Tetragonal Pb2YBiO6 from first principles

This crystal was derived from Sr2ScNbO6 (P4/mmm; itself made from SrTiO3 by substitution) by replacing Nb by Bi, then replacing Sr by Pb, then replacing Sc by Y.

How was it computed?
The geometry is from PBE (VASP, 520 eV cutoff) under symmetry constraints. Single-point runs followed with r2SCAN (VASP). Values from the machine-learned potential SevenNet-0 follow a separate relaxation.

Computing times, on virtual CPUs of a shared server
Method | k-points | One run
PBE (VASP) | 7×7×4 | 3.5 min on 2 CPUs
r2SCAN (VASP) | 7×7×4 | 5.1 min on 2 CPUs
SevenNet-0 | n/a | under 1 s on 1 CPU
One run is the wall time to compute the 10-atom cell from scratch, at fixed geometry with those k-points, plus any analysis of its bands, orbitals and charges, which differs between methods.

A machine-learned potential finds that this structure, once disturbed, distorts and gains at least 120 meV per atom. Spin-orbit coupling is left out of the properties listed below, though the crystal holds Bi and Pb.

What does the calculation predict?
Method | Band gap (eV) | Formation energy (eV/atom) | Volume per atom (Å³)
PBE | 0.00 | −1.487 | 16.01
SevenNet-0 | n/a | −1.511 | 16.38
r2SCAN | 0.10 | n/a | n/a

It has no band gap in PBE.

What is known of its stability?
At 0 K, SevenNet-0 finds it unstable, with imaginary vibration at the zone centre (down to 159i cm⁻¹).

Where are the atoms?
The crystal is tetragonal (P4/mmm). Its primitive cell in POSCAR format:
Pb2YBiO6
1.0
4.336 0 0
0 4.336 0
0 0 8.5164
O Y Pb Bi
6 1 2 1
Direct
0 0.5 0
0.5 0 0
0.5 0.5 0.7597
0 0.5 0.5
0.5 0 0.5
0.5 0.5 0.2403
0.5 0.5 0.5
0 0 0.7213
0 0 0.2787
0.5 0.5 0

Y has 6 O at 2.17 to 2.21 Å; Bi has 6 O at 2.05 to 2.17 Å.